Computed properties of AlB5N5Sb (Cm)

This crystal was derived from AlB5N5P (Cm; itself made from BN by substitution) by replacing P by Sb.

How was it computed?
We optimised the atoms and lattice with plane-wave PBE+D3(BJ) in our DFT code, keeping the symmetry. For comparison we relaxed it with the machine-learned potential PET-OMat-S+D3(BJ).

Computing times, on virtual CPUs of a shared Intel Xeon (Granite Rapids) server
Method | k-points | One run
PBE+D3(BJ) (our DFT code) | 10×10×10 | 4.8 min on 2 CPUs
r2SCAN+rVV10 (VASP) | 10×10×10 | not given
PET-OMat-S+D3(BJ) | n/a | under 1 s on 1 CPU
One run is the wall time to compute the 12-atom cell from scratch, at fixed geometry with those k-points, plus any analysis of its bands, orbitals and charges, which differs between methods.

A machine-learned potential finds that this structure, once disturbed, distorts and gains at least 44 meV per atom.

What does the calculation predict?
Property | PBE+D3(BJ) | PET-OMat-S+D3(BJ)
Formation energy (eV/atom) | −0.775 | −0.840
Volume per atom (Å³) | 13.40 | 13.34

It has no band gap in PBE+D3(BJ).

What is known of its stability?
At 0 K, PET-OMat-S+D3(BJ) finds almost no stiffness against one strain.

Where are the atoms?
Monoclinic, Cm (No. 8), with a = 13.022 Å, b = 2.554 Å, c = 11.311 Å, β = 121.2°
B 2a (0.7705, 0, 0.2231), 2a (0.1044, 0, 0.2248), 2a (0.1802, 0, 0.7123), 2a (0.4377, 0, 0.2251), 2a (0.5981, 0, 0.8366)
N 2a (0.6588, 0, 0.2229), 2a (0.6554, 0, 0.7519), 2a (0.9930, 0, 0.2252), 2a (0.0691, 0, 0.8723), 2a (0.3262, 0, 0.2247)
Al 2a (0.9358, 0, 0.8945)
Sb 2a (0.2707, 0, 0.5864)